Relaxed structures: InBi

The crystal structure of InBi was changed from P4/nmm to F-43m or P63mc. The composition was held, and the atoms and the lattice relaxed within each structure's symmetry.

InBi (P4/nmm), relaxed in PBEsol+D3(BJ) (GPAW) (doubtful: it relaxed to a cell whose proportions differ from the given one's by over 8%):
{"group": "P4/nmm", "origin": 2, "cell": {"a": 4.819, "c": 4.751}, "sites": [["Bi", "2c", 0.25, 0.25, 0.5965], ["In", "2a", 0.25, 0.75, 0]]}

InBi (P4/nmm), relaxed in TM (VASP) (doubtful: it relaxed to a cell whose proportions differ from the given one's by over 8%):
{"group": "P4/nmm", "origin": 2, "cell": {"a": 4.891, "c": 4.83}, "sites": [["Bi", "2c", 0.25, 0.25, 0.5997], ["In", "2a", 0.25, 0.75, 0]]}

InBi (P4/nmm), relaxed in r2SCAN+D3(BJ) (GPAW):
{"group": "P4/nmm", "origin": 2, "cell": {"a": 4.856, "c": 5.173}, "sites": [["Bi", "2c", 0.25, 0.25, 0.6355], ["In", "2a", 0.25, 0.75, 0]]}

InBi (F-43m), relaxed in PBEsol+D3(BJ) (GPAW):
{"group": "F-43m", "cell": {"a": 6.621}, "sites": [["Bi", "4c", 0.25, 0.25, 0.25], ["In", "4a", 0, 0, 0]]}

InBi (F-43m), relaxed in TM (VASP):
{"group": "F-43m", "cell": {"a": 6.712}, "sites": [["Bi", "4c", 0.25, 0.25, 0.25], ["In", "4a", 0, 0, 0]]}

InBi (F-43m), relaxed in r2SCAN+D3(BJ) (GPAW):
{"group": "F-43m", "cell": {"a": 6.712}, "sites": [["Bi", "4c", 0.25, 0.25, 0.25], ["In", "4a", 0, 0, 0]]}

InBi (P63mc), relaxed in PBEsol+D3(BJ) (GPAW):
{"group": "P6_3mc", "cell": {"a": 4.676, "c": 7.659}, "sites": [["Bi", "2b", "1/3", "2/3", 0.3754], ["In", "2b", "1/3", "2/3", 0.0003]]}

InBi (P63mc), relaxed in TM (VASP):
{"group": "P6_3mc", "cell": {"a": 4.738, "c": 7.781}, "sites": [["Bi", "2b", "1/3", "2/3", 0.375], ["In", "2b", "1/3", "2/3", 0.0007]]}

InBi (P63mc), relaxed in r2SCAN+D3(BJ) (GPAW):
{"group": "P6_3mc", "cell": {"a": 4.735, "c": 7.782}, "sites": [["Bi", "2b", "1/3", "2/3", 0.3751], ["In", "2b", "1/3", "2/3", 0.0006]]}
